Computed properties of BaAuNiSn2 (P4/nmm)

The starting structure is a calculated one from the Open Quantum Materials Database.

Structure relaxed by r2SCAN in our DFT code. Also run on that structure: the hybrid HSE06 (our DFT code) and the hybrid HISS+SOC (our DFT code). Relaxed separately: PBEsol (our DFT code).

Computing times, on virtual CPUs of a shared AMD EPYC server
Method | k-points | One run
r2SCAN (our DFT code) | 7×7×3 | 70 s on 1 CPU
r2SCAN (VASP) | 7×7×3 | not given
PBEsol (our DFT code) | 7×7×3 | 41 s on 1 CPU
SCAN+rVV10 (VASP) | 7×7×3 | not given
r2SCAN+rVV10 (our DFT code) | 7×7×3 | 56 s on 2 CPUs
HSE06 (our DFT code) | 7×7×3 | 85 s on 8 CPUs
HISS+SOC (our DFT code) | 7×7×3 | 4.2 min on 16 CPUs
One run is the wall time to compute the 10-atom cell from scratch, at fixed geometry with those k-points, plus any analysis of its bands, orbitals and charges, which differs between methods.

The properties listed below are for a state with no moment on Ni. HSE06 tends to make a metal's bands too wide and its moments too large, so a GGA is often nearer to measurement. HISS+SOC tends to make a metal's bands too wide and its moments too large, so a GGA is often nearer to measurement. HISS is a doubly range-separated hybrid on PBE, with exact exchange only at middle range. The density of states is a broadened average over interpolated bands, and can be 20% or more from the value at the Fermi level itself.

The crystal is tetragonal (P4/nmm). Its primitive cell in POSCAR format:
BaAuNiSn2
1.0
4.7446 0 0
0 4.7446 0
0 0 10.6056
Ni Sn Ba Au
2 4 2 2
Direct
0.5 0 0.6106
0 0.5 0.3894
0 0 0.5
0.5 0.5 0.5
0.5 0 0.8544
0 0.5 0.1456
0.5 0 0.2473
0 0.5 0.7527
0 0 0
0.5 0.5 0

Property | Method and value
Formation energy (eV/atom) | r2SCAN gives −0.509, PBEsol gives −0.536
Volume per atom (Å³) | r2SCAN gives 23.87, PBEsol gives 23.09
Bulk modulus (GPa) | PBEsol gives 76
Density of states at E_F (states/eV per atom) | r2SCAN gives 0.46, HSE06 gives 0.35, PBEsol gives 0.51, HISS+SOC gives 0.33
Shear modulus (GPa) | PBEsol gives 28
Debye temperature from elasticity (K) | PBEsol gives 207
Highest phonon at Γ (cm⁻¹) | PBEsol gives 198

It has no band gap in r2SCAN, and the states at the Fermi level are mainly Sn p and Ni d. It has none in HSE06 or HISS+SOC either. With 9×9×4 k-points in place of 7×7×3, r2SCAN gives a density of states at E_F of 0.51 states/eV per atom.

At 0 K, PBEsol finds no imaginary vibration at the zone centre, though the machine-learned potential SevenNet-l3i5 finds a vibration that is very soft or unstable.